Computed properties of Cs4ZnPAs (R3m)

Cs4ZnPAs was built from K4ZnPAs (R3m; itself made from K4CdP2 by substitution) by replacing K by Cs.

Method
Structure relaxed by r2SCAN in the program VASP. Also run on that structure: the hybrid HSE06@PBE (GPAW). Relaxed separately: PBEsol (VASP) and the machine-learned potential MACE-MPA-0.

Computing times, on virtual CPUs of a shared server
Method | k-points | One run
r2SCAN (VASP) | 5×5×5 | not given
r2SCAN (GPAW) | 5×5×5 | 39 min on 8 CPUs
PBEsol (VASP) | 5×5×5 | not given
revTPSS (VASP) | 5×5×5 | not given
HSE06@PBE (GPAW) | 3×3×3 | 4.4 min on 4 CPUs
MACE-MPA-0 | n/a | under 1 s on 1 CPU
One run is the wall time to compute the 7-atom cell from scratch, at fixed geometry with those k-points, plus any analysis of its bands, orbitals and charges, which differs between methods.

The HSE06@PBE k-mesh misses a band edge, which was reached by a step of 0.08 eV along the r2SCAN bands. The formation energy's elemental references include orthorhombic P.

Structure
The crystal is trigonal (R3m). Its primitive cell in extended XYZ format, in Å:
7
Lattice="-6.2274 0 0 -3.1137 5.3931 0 3.1137 -1.7977 -9.2955" pbc="T T T"
P -3.114 1.798 -2.409
Cs 0 0 -3.463
Cs 0 0 -8.164
Cs -6.227 3.595 -1.205
Cs -6.227 3.595 -5.793
Zn -3.114 1.798 -4.603
As -3.114 1.798 -6.897

Stability
At 0 K, MACE-MPA-0 finds almost no stiffness against one strain.

Properties
Property | r2SCAN | HSE06@PBE | PBEsol | MACE-MPA-0
Band gap (eV) | 1.08 | 1.40 | 0.79 | n/a
Formation energy (eV/atom) | −0.554 | n/a | −0.412 | −0.394
Volume per atom (Å³) | 44.60 | n/a | 42.44 | 44.91
Harmonic-mean electron mass (m_e) | 0.302 | n/a | 0.274 | n/a
Harmonic-mean hole mass (m_e) | 1.28 | n/a | 1.05 | n/a

In r2SCAN the gap is indirect; the valence edge is mainly As p and P p; the conduction edge is mainly Cs s and As s.